Relaxed structures: TaNb2Co8Al

A uniaxial stress strained TaNb2Co8Al along [0001]. Positive strain is tensile. The atoms and the rest of the lattice relaxed, so that the only stress is the imposed one.

TaNb2Co8Al (R3m), -0.5% uniaxial strain along [0001], spin-polarized, relaxed in PBEsol (VASP):
{"group": "R3m", "cell": {"a": 4.672, "c": 22.752}, "sites": [["Al", "3a", 0, 0, 0.1278], ["Co", "3a", 0, 0, 0.3125], ["Co", "3a", 0, 0, 0.8118], ["Co", "9b", 0.1667, 0.3335, 0.8964], ["Co", "9b", 0.1683, 0.3367, 0.3955], ["Nb", "3a", 0, 0, 0.4968], ["Nb", "3a", 0, 0, 0.6219], ["Ta", "3a", 0, 0, 0.0033]]}

TaNb2Co8Al (R3m), +0.5% uniaxial strain along [0001], spin-polarized, relaxed in PBEsol (VASP):
{"group": "R3m", "cell": {"a": 4.659, "c": 22.98}, "sites": [["Al", "3a", 0, 0, 0.8726], ["Co", "3a", 0, 0, 0.1881], ["Co", "3a", 0, 0, 0.6875], ["Co", "9b", 0.0001, 0.5001, 0.4368], ["Co", "9b", 0.0033, 0.5017, 0.9378], ["Nb", "3a", 0, 0, 0.3784], ["Nb", "3a", 0, 0, 0.5032], ["Ta", "3a", 0, 0, 0.9965]]}

TaNb2Co8Al (R3m), +1% uniaxial strain along [0001], spin-polarized, relaxed in PBEsol (VASP):
{"group": "R3m", "cell": {"a": 4.653, "c": 23.095}, "sites": [["Al", "3a", 0, 0, 0.8729], ["Co", "3a", 0, 0, 0.1881], ["Co", "3a", 0, 0, 0.6874], ["Co", "9b", 0.0001, 0.5001, 0.4367], ["Co", "9b", 0.0033, 0.5016, 0.9377], ["Nb", "3a", 0, 0, 0.3786], ["Nb", "3a", 0, 0, 0.5033], ["Ta", "3a", 0, 0, 0.9964]]}

TaNb2Co8Al (R3m), +1% uniaxial strain along [0001], other dimensions held, spin-polarized, relaxed in PBEsol (VASP):
{"group": "R3m", "cell": {"a": 4.665, "c": 23.095}, "sites": [["Al", "3a", 0, 0, 0.8727], ["Co", "3a", 0, 0, 0.1881], ["Co", "3a", 0, 0, 0.6874], ["Co", "9b", 0, 0.5, 0.4367], ["Co", "9b", 0.0034, 0.5017, 0.9378], ["Nb", "3a", 0, 0, 0.3785], ["Nb", "3a", 0, 0, 0.5033], ["Ta", "3a", 0, 0, 0.9965]]}
